Relaxed structures: ZnSnAs2

In ZnSnAs2, one Sn atom in 8 was replaced by Mg, Ni or Mo. All runs used one cell of 32 atoms, in which the atoms and the lattice relaxed.

Mg substituting for Sn in ZnSnAs2 (I-42d), 1 in 8, relaxed in r2SCAN:
{"group": "I-4", "cell": {"a": 8.244, "c": 23.666}, "sites": [["As", "8g", 0.0114, 0.2627, 0.0624], ["As", "8g", 0.0118, 0.7656, 0.811], ["As", "8g", 0.012, 0.76, 0.3139], ["As", "8g", 0.0127, 0.2589, 0.5627], ["Mg", "2b", 0, 0, 0.5], ["Sn", "2a", 0, 0, 0], ["Sn", "2c", 0, 0.5, 0.25], ["Sn", "2d", 0, 0.5, 0.75], ["Sn", "8g", 0.2461, 0.7465, 0.624], ["Zn", "4e", 0, 0, 0.2528], ["Zn", "4f", 0, 0.5, 0.5021], ["Zn", "8g", 0.2452, 0.7472, 0.8756]]}

Mg substituting for Sn in ZnSnAs2 (I-42d), 1 in 8, relaxed in PBEsol:
{"group": "I-4", "cell": {"a": 8.21, "c": 23.587}, "sites": [["As", "8g", 0.0127, 0.2641, 0.0623], ["As", "8g", 0.013, 0.7672, 0.8108], ["As", "8g", 0.0134, 0.7608, 0.3141], ["As", "8g", 0.0139, 0.2599, 0.5626], ["Mg", "2b", 0, 0, 0.5], ["Sn", "2a", 0, 0, 0], ["Sn", "2c", 0, 0.5, 0.25], ["Sn", "2d", 0, 0.5, 0.75], ["Sn", "8g", 0.2462, 0.2538, 0.876], ["Zn", "4e", 0, 0, 0.2532], ["Zn", "4f", 0, 0.5, 0.5022], ["Zn", "8g", 0.2445, 0.7475, 0.8756]]}

Mg substituting for Sn in ZnSnAs2 (I-42d), 1 in 8, relaxed in r2SCAN+rVV10:
{"group": "I-4", "cell": {"a": 8.206, "c": 23.579}, "sites": [["As", "8g", 0.0118, 0.2631, 0.0624], ["As", "8g", 0.0121, 0.7661, 0.8109], ["As", "8g", 0.0123, 0.7601, 0.314], ["As", "8g", 0.0132, 0.2591, 0.5626], ["Mg", "2b", 0, 0, 0.5], ["Sn", "2a", 0, 0, 0], ["Sn", "2c", 0, 0.5, 0.25], ["Sn", "2d", 0, 0.5, 0.75], ["Sn", "8g", 0.2461, 0.7464, 0.624], ["Zn", "4e", 0, 0, 0.253], ["Zn", "4f", 0, 0.5, 0.5021], ["Zn", "8g", 0.245, 0.7474, 0.8755]]}

Ni substituting for Sn in ZnSnAs2 (I-42d), 1 in 8, relaxed in r2SCAN:
{"group": "I-4", "cell": {"a": 8.262, "c": 22.996}, "sites": [["As", "8g", 0.0107, 0.2639, 0.0624], ["As", "8g", 0.0115, 0.7571, 0.8159], ["As", "8g", 0.0117, 0.7654, 0.3121], ["As", "8g", 0.0149, 0.2369, 0.5527], ["Ni", "2b", 0, 0, 0.5], ["Sn", "2a", 0, 0, 0], ["Sn", "2c", 0, 0.5, 0.25], ["Sn", "2d", 0, 0.5, 0.75], ["Sn", "8g", 0.2396, 0.754, 0.6211], ["Zn", "4e", 0, 0, 0.2463], ["Zn", "4f", 0, 0.5, 0.5024], ["Zn", "8g", 0.2434, 0.2463, 0.6221]]}

Ni substituting for Sn in ZnSnAs2 (I-42d), 1 in 8, relaxed in PBEsol:
{"group": "I-4", "cell": {"a": 8.23, "c": 22.874}, "sites": [["As", "8g", 0.0116, 0.2659, 0.0622], ["As", "8g", 0.0126, 0.7584, 0.8161], ["As", "8g", 0.0129, 0.7669, 0.3122], ["As", "8g", 0.0169, 0.2356, 0.5522], ["Ni", "2b", 0, 0, 0.5], ["Sn", "2a", 0, 0, 0], ["Sn", "2c", 0, 0.5, 0.25], ["Sn", "2d", 0, 0.5, 0.75], ["Sn", "8g", 0.2386, 0.754, 0.6209], ["Zn", "4e", 0, 0, 0.2462], ["Zn", "4f", 0, 0.5, 0.5034], ["Zn", "8g", 0.2433, 0.2465, 0.6221]]}

Ni substituting for Sn in ZnSnAs2 (I-42d), 1 in 8, relaxed in r2SCAN+rVV10:
{"group": "I-4", "cell": {"a": 8.228, "c": 22.88}, "sites": [["As", "8g", 0.0109, 0.2644, 0.0624], ["As", "8g", 0.0118, 0.7573, 0.8161], ["As", "8g", 0.0119, 0.7659, 0.3121], ["As", "8g", 0.0155, 0.237, 0.5525], ["Ni", "2b", 0, 0, 0.5], ["Sn", "2a", 0, 0, 0], ["Sn", "2c", 0, 0.5, 0.25], ["Sn", "2d", 0, 0.5, 0.75], ["Sn", "8g", 0.2392, 0.754, 0.621], ["Zn", "4e", 0, 0, 0.2461], ["Zn", "4f", 0, 0.5, 0.5026], ["Zn", "8g", 0.2432, 0.2462, 0.6221]]}

Mo substituting for Sn in ZnSnAs2 (I-42d), 1 in 8, spin-polarized, relaxed in r2SCAN:
{"group": "I-4", "cell": {"a": 8.276, "c": 23.366}, "sites": [["As", "8g", 0.011, 0.249, 0.5588], ["As", "8g", 0.0116, 0.2622, 0.0624], ["As", "8g", 0.012, 0.76, 0.8136], ["As", "8g", 0.0122, 0.7628, 0.3122], ["Mo", "2b", 0, 0, 0.5], ["Sn", "2a", 0, 0, 0], ["Sn", "2c", 0, 0.5, 0.25], ["Sn", "2d", 0, 0.5, 0.75], ["Sn", "8g", 0.2478, 0.7516, 0.6242], ["Zn", "4e", 0, 0, 0.2488], ["Zn", "4f", 0, 0.5, 0.5006], ["Zn", "8g", 0.2476, 0.2491, 0.624]]}

Mo substituting for Sn in ZnSnAs2 (I-42d), 1 in 8, spin-polarized, relaxed in PBEsol:
{"group": "I-4", "cell": {"a": 8.245, "c": 23.254}, "sites": [["As", "8g", 0.0127, 0.2638, 0.0623], ["As", "8g", 0.0128, 0.2472, 0.5579], ["As", "8g", 0.0133, 0.761, 0.8139], ["As", "8g", 0.0137, 0.7643, 0.3121], ["Mo", "2b", 0, 0, 0.5], ["Sn", "2a", 0, 0, 0], ["Sn", "2c", 0, 0.5, 0.25], ["Sn", "2d", 0, 0.5, 0.75], ["Sn", "8g", 0.2471, 0.7519, 0.624], ["Zn", "4e", 0, 0, 0.2486], ["Zn", "4f", 0, 0.5, 0.5009], ["Zn", "8g", 0.2475, 0.249, 0.6239]]}

Mo substituting for Sn in ZnSnAs2 (I-42d), 1 in 8, spin-polarized, relaxed in r2SCAN+rVV10:
{"group": "I-4", "cell": {"a": 8.242, "c": 23.266}, "sites": [["As", "8g", 0.0114, 0.2493, 0.5589], ["As", "8g", 0.0119, 0.2626, 0.0624], ["As", "8g", 0.0123, 0.7603, 0.8136], ["As", "8g", 0.0126, 0.7631, 0.3122], ["Mo", "2b", 0, 0, 0.5], ["Sn", "2a", 0, 0, 0], ["Sn", "2c", 0, 0.5, 0.25], ["Sn", "2d", 0, 0.5, 0.75], ["Sn", "8g", 0.2478, 0.7516, 0.6242], ["Zn", "4e", 0, 0, 0.2488], ["Zn", "4f", 0, 0.5, 0.5007], ["Zn", "8g", 0.2477, 0.2491, 0.624]]}
